Relaxed structures: Ga5As2Sb3

One point defect at a time was put into Ga5As2Sb3: Ga vacancy (site 3 of 5); As vacancy (site 1 of 2); As vacancy (site 2 of 2). The perfect cell has 30 atoms. Its lattice was held, and the atoms relaxed.

Ga5As2Sb3 (Cm), relaxed in r2SCAN+D3(BJ)-ATM:
{"group": "Cm", "cell": {"a": 13.866, "b": 4.196, "c": 10.261, "beta": 119.55}, "sites": [["As", "2a", 0.2046, 0, 0.0542], ["As", "2a", 0.4981, 0.5, 0.2462], ["Ga", "2a", 0.0137, 0, 0.0166], ["Ga", "2a", 0.0883, 0.5, 0.3856], ["Ga", "2a", 0.2, 0, 0.8122], ["Ga", "2a", 0.3022, 0.5, 0.1864], ["Ga", "2a", 0.3949, 0, 0.5994], ["Sb", "2a", 0.0989, 0.5, 0.6497], ["Sb", "2a", 0.2941, 0.5, 0.4384], ["Sb", "2a", 0.4052, 0, 0.8614]]}

A neutral Ga vacancy (site 3 of 5) in Ga5As2Sb3 (Cm), 30-atom cell, relaxed in r2SCAN:
29
Lattice="-6.9616 -6.3206 0.0069 -6.9616 6.3206 0.0069 5.0719 0 -8.9683" pbc="T T T"
Ga -1.721 -2.044 -8.796
Ga -8.683 -0.062 -8.789
Ga -1.831 2.107 -8.7
As 0.665 2.107 -8.471
As 0.68 -2.165 -8.326
As -6.282 0.058 -8.319
Ga -5.615 -2.094 -7.328
Ga 1.346 -0.012 -7.335
As -3.176 -2.093 -6.759
As 3.785 -0.014 -6.766
As -3.374 2.107 -6.763
Ga -2.521 -4.214 -5.541
Ga -2.616 0.071 -5.547
Ga -2.616 4.143 -5.547
Sb -6.816 2.107 -5.357
Sb -6.977 -2.104 -5.018
Sb -0.015 -0.003 -5.025
Ga -6.398 0.093 -3.659
Ga -6.398 4.121 -3.659
Ga -6.359 -4.214 -3.58
Sb -3.763 -4.214 -3.123
Sb -3.816 -0.017 -3.134
Sb -3.816 4.23 -3.134
Ga -3.2 2.107 -1.673
Ga -3.275 -2.111 -1.555
Ga -10.236 0.004 -1.548
Sb -7.6 0.043 -1.276
Sb -7.6 4.171 -1.276
Sb -7.544 -4.214 -1.204

A neutral Ga vacancy (site 3 of 5) in Ga5As2Sb3 (Cm), 30-atom cell, relaxed in PBEsol:
29
Lattice="-6.9428 -6.3057 0.0083 -6.9428 6.3057 0.0083 5.0601 0 -8.9422" pbc="T T T"
Ga -1.685 -2.035 -8.759
Ga -8.628 -0.067 -8.751
Ga -1.851 2.102 -8.657
As 0.646 2.102 -8.435
As 0.71 -2.234 -8.252
As -6.232 0.132 -8.244
Ga -5.603 -2.071 -7.316
Ga 1.34 -0.031 -7.325
As -3.451 2.102 -6.751
As -3.163 -2.086 -6.735
As 3.779 -0.016 -6.743
Ga -2.47 -4.204 -5.527
Ga -2.625 0.083 -5.545
Ga -2.625 4.12 -5.545
Sb -6.73 2.102 -5.433
Sb -6.967 -2.099 -5.004
Sb -0.025 -0.003 -5.013
Ga -6.394 0.119 -3.669
Ga -6.394 4.085 -3.669
Ga -6.34 -4.204 -3.553
Sb -3.741 -4.204 -3.12
Sb -3.81 -0.024 -3.126
Sb -3.81 4.228 -3.126
Ga -3.193 2.102 -1.664
Ga -3.271 -2.107 -1.534
Ga -10.214 0.005 -1.526
Sb -7.577 0.037 -1.269
Sb -7.577 4.167 -1.269
Sb -7.525 -4.204 -1.18

A neutral Ga vacancy (site 3 of 5) in Ga5As2Sb3 (Cm), 30-atom cell, relaxed in r2SCAN+D3(BJ)-ATM:
29
Lattice="-6.9329 -6.2944 0.0071 -6.9329 6.2944 0.0071 5.0512 0 -8.9317" pbc="T T T"
Ga -1.71 -2.036 -8.759
Ga -8.643 -0.063 -8.752
Ga -1.829 2.098 -8.659
As 0.659 2.098 -8.434
As 0.68 -2.174 -8.278
As -6.253 0.076 -8.271
Ga -5.593 -2.082 -7.299
Ga 1.34 -0.016 -7.306
As -3.164 -2.082 -6.732
As 3.769 -0.016 -6.739
As -3.38 2.098 -6.734
Ga -2.504 -4.196 -5.526
Ga -2.61 0.072 -5.523
Ga -2.61 4.124 -5.523
Sb -6.776 2.098 -5.361
Sb -6.951 -2.098 -4.998
Sb -0.018 -0.001 -5.005
Ga -6.373 0.098 -3.652
Ga -6.373 4.099 -3.652
Ga -6.326 -4.196 -3.562
Sb -3.735 -4.196 -3.117
Sb -3.802 -0.021 -3.118
Sb -3.802 4.217 -3.118
Ga -3.189 2.098 -1.666
Ga -3.26 -2.106 -1.541
Ga -10.193 0.008 -1.534
Sb -7.565 0.043 -1.272
Sb -7.565 4.153 -1.272
Sb -7.514 -4.196 -1.196

A neutral As vacancy (site 2 of 2) in Ga5As2Sb3 (Cm), 30-atom cell, relaxed in r2SCAN:
29
Lattice="-6.9616 -6.3206 0.0069 -6.9616 6.3206 0.0069 5.0719 0 -8.9683" pbc="T T T"
Ga -1.813 -2.099 -8.871
Ga -8.774 -0.008 -8.864
As 0.693 -2.04 -8.559
As -6.269 -0.067 -8.553
As 0.59 2.107 -8.407
Ga -2 2.107 -8.033
Ga -6.032 2.107 -7.418
Ga 1.409 0.028 -7.252
Ga -5.553 -2.135 -7.245
As -3.122 -6.31 -6.783
As -3.122 -2.117 -6.783
Ga -2.538 0.135 -5.814
Ga -2.538 4.079 -5.814
Ga -2.626 -4.214 -5.503
Sb -6.968 -2.061 -4.991
Sb -0.006 -0.046 -4.998
Sb -6.975 2.107 -4.966
Ga -6.403 -4.214 -3.615
Ga -6.328 0.025 -3.476
Ga -6.328 4.189 -3.476
Sb -3.707 0.043 -3.281
Sb -3.707 4.171 -3.281
Sb -3.815 -4.214 -3.138
Ga -3.13 -2.077 -1.757
Ga -10.092 -0.03 -1.751
Ga -3.313 2.107 -1.671
Sb -7.621 -4.214 -1.271
Sb -7.533 0.162 -1.083
Sb -7.533 4.052 -1.083

A neutral As vacancy (site 2 of 2) in Ga5As2Sb3 (Cm), 30-atom cell, relaxed in PBEsol:
29
Lattice="-6.9428 -6.3057 0.0083 -6.9428 6.3057 0.0083 5.0601 0 -8.9422" pbc="T T T"
Ga -1.799 -2.095 -8.846
Ga -8.742 -0.007 -8.837
As 0.701 -2.032 -8.539
As -6.242 -0.07 -8.531
As 0.559 2.102 -8.381
Ga -2.021 2.102 -7.939
Ga -5.944 2.102 -7.386
Ga -5.539 -2.132 -7.235
Ga 1.404 0.03 -7.243
As -3.113 -6.297 -6.764
As -3.113 -2.11 -6.764
Ga -2.545 0.154 -5.81
Ga -2.545 4.05 -5.81
Ga -2.615 -4.204 -5.485
Sb -6.955 -2.054 -4.981
Sb -0.012 -0.048 -4.99
Sb -6.951 2.102 -4.953
Ga -6.39 -4.204 -3.608
Ga -6.317 0.028 -3.458
Ga -6.317 4.176 -3.458
Sb -3.692 0.041 -3.282
Sb -3.692 4.163 -3.282
Sb -3.801 -4.204 -3.124
Ga -3.109 -2.067 -1.754
Ga -10.052 -0.035 -1.746
Ga -3.329 2.102 -1.664
Sb -7.616 -4.204 -1.272
Sb -7.501 0.185 -1.06
Sb -7.501 4.018 -1.06

A neutral As vacancy (site 2 of 2) in Ga5As2Sb3 (Cm), 30-atom cell, relaxed in r2SCAN+D3(BJ)-ATM:
29
Lattice="-6.9329 -6.2944 0.0071 -6.9329 6.2944 0.0071 5.0512 0 -8.9317" pbc="T T T"
Ga -1.8 -2.091 -8.833
Ga -8.733 -0.007 -8.826
As 0.697 -2.031 -8.527
As -6.235 -0.068 -8.52
As 0.574 2.098 -8.369
Ga -2.01 2.098 -7.962
Ga -5.985 2.098 -7.388
Ga -5.529 -2.127 -7.217
Ga 1.403 0.029 -7.224
As -3.108 -6.284 -6.755
As -3.108 -2.108 -6.755
Ga -2.532 0.146 -5.802
Ga -2.532 4.051 -5.802
Ga -2.614 -4.196 -5.48
Sb -6.943 -2.051 -4.972
Sb -0.01 -0.047 -4.979
Sb -6.943 2.098 -4.95
Ga -6.379 -4.196 -3.601
Ga -6.306 0.026 -3.458
Ga -6.306 4.17 -3.458
Sb -3.691 0.045 -3.278
Sb -3.691 4.151 -3.278
Sb -3.798 -4.196 -3.124
Ga -3.112 -2.063 -1.755
Ga -10.045 -0.035 -1.748
Ga -3.308 2.098 -1.662
Sb -7.594 -4.196 -1.265
Sb -7.499 0.168 -1.07
Sb -7.499 4.028 -1.07
